Relaxed structures: Ge

Films of Ge with (111) faces were cut to different thicknesses. Hydrogen caps every broken bond. The in-plane lattice was held at the bulk's, and all atoms relaxed.

The (111) surface of Ge (Fd-3m), 9.8 Å film, hydrogen-capped, relaxed in LDA (GPAW):
8
Lattice="3.9819 0 0 -1.991 3.4484 0 0 0 23.4364" pbc="T T F"
H 0 0 6.552
Ge 0 0 8.113
Ge 1.991 1.149 8.886
Ge 1.991 1.149 11.313
Ge 0 2.299 12.123
Ge 0 2.299 14.55
Ge 0 0 15.323
H 0 0 16.885

The (111) surface of Ge (Fd-3m), 13.0 Å film, hydrogen-capped, relaxed in LDA (GPAW):
10
Lattice="3.9819 0 0 -1.991 3.4484 0 0 0 26.6881" pbc="T T F"
H 0 0 6.554
Ge 0 0 8.116
Ge 1.991 1.149 8.889
Ge 1.991 1.149 11.317
Ge 0 2.299 12.127
Ge 0 2.299 14.561
Ge 0 0 15.371
Ge 0 0 17.799
Ge 1.991 1.149 18.572
H 1.991 1.149 20.134

The (111) surface of Ge (Fd-3m), 16.3 Å film, hydrogen-capped, relaxed in LDA (GPAW):
12
Lattice="3.9819 0 0 -1.991 3.4484 0 0 0 29.9398" pbc="T T F"
H 0 0 6.555
Ge 0 0 8.117
Ge 1.991 1.149 8.89
Ge 1.991 1.149 11.318
Ge 0 2.299 12.129
Ge 0 2.299 14.564
Ge 0 0 15.375
Ge 0 0 17.811
Ge 1.991 1.149 18.622
Ge 1.991 1.149 21.05
Ge 0 2.299 21.823
H 0 2.299 23.385

The (111) surface of Ge (Fd-3m), 19.5 Å film, hydrogen-capped, relaxed in LDA (GPAW):
14
Lattice="3.9819 0 0 -1.991 3.4484 0 0 0 33.1915" pbc="T T F"
H 0 0 6.555
Ge 0 0 8.117
Ge 1.991 1.149 8.89
Ge 1.991 1.149 11.319
Ge 0 2.299 12.13
Ge 0 2.299 14.566
Ge 0 0 15.377
Ge 0 0 17.814
Ge 1.991 1.149 18.626
Ge 1.991 1.149 21.061
Ge 0 2.299 21.872
Ge 0 2.299 24.301
Ge 0 0 25.075
H 0 0 26.637
